SnPt2SeS2 (C2/m)

SnPt2SeS2 was built from SnNi2Se3 (P-3m1) by replacing 66.7% of the Se by S in an ordered pattern, then replacing Ni by Pt.

r2SCAN: meta-GGA DFT (our DFT code), gave the structure
PBEsol: plane-wave DFT (our DFT code), relaxed for itself
PET-OMat-S: machine-learned potential, relaxed for itself
r2SCAN+rVV10: meta-GGA DFT (our DFT code), relaxed for itself

Computing times, on virtual CPUs of a shared AMD EPYC server
Method | k-points | One run
r2SCAN (our DFT code) | 5×5×6 | 2.5 min on 1 CPU
r2SCAN (VASP) | 5×5×6 | not given
PBEsol (our DFT code) | 5×5×6 | 66 s on 1 CPU
r2SCAN-L (VASP) | 5×5×6 | not given
r2SCAN+rVV10 (our DFT code) | 5×5×6 | 64 s on 1 CPU
HSE06 (our DFT code) | 5×5×6 | 2.7 min on 8 CPUs
PET-OMat-S | n/a | under 1 s on 1 CPU
One run is the wall time to compute the 12-atom cell from scratch, at fixed geometry with those k-points, plus any analysis of its bands, orbitals and charges, which differs between methods.

The formation energy's elemental references include the S8 molecule. The density of states is a broadened average over interpolated bands, and can be 20% or more from the value at the Fermi level itself.

The crystal is monoclinic, C2/m (No. 12), with a = 13.667 Å, b = 7.078 Å, c = 5.272 Å, β = 95.8°. Its sites are Pt 2a (0, 0, 0), 4e (1/4, 1/4, 0), 2b (0, 1/2, 0); Se 4i (0.1910, 0, 0.691); S 8j (0.0977, 0.248, 0.177); Sn 4i (0.3475, 0, 0.378).

Formation energy (eV/atom): r2SCAN gives −0.458, PBEsol gives −0.437, PET-OMat-S gives −0.420, r2SCAN+rVV10 gives −0.479
Volume per atom (Å³): r2SCAN gives 21.14, PBEsol gives 19.95, PET-OMat-S gives 21.35, r2SCAN+rVV10 gives 20.49
Bulk modulus (GPa): PBEsol gives 44, PET-OMat-S gives 57
Density of states within 0.4 eV of E_F (states/eV per atom): r2SCAN gives 0.18, PBEsol gives 0.33, r2SCAN+rVV10 gives 0.24
Shear modulus (GPa): PBEsol gives 21, PET-OMat-S gives 28
Debye temperature from elasticity (K): PBEsol gives 187, PET-OMat-S gives 219
Highest phonon at Γ (cm⁻¹): PBEsol gives 347, PET-OMat-S gives 352

It has no band gap in r2SCAN.

At 0 K, PBEsol finds no imaginary vibration at the zone centre.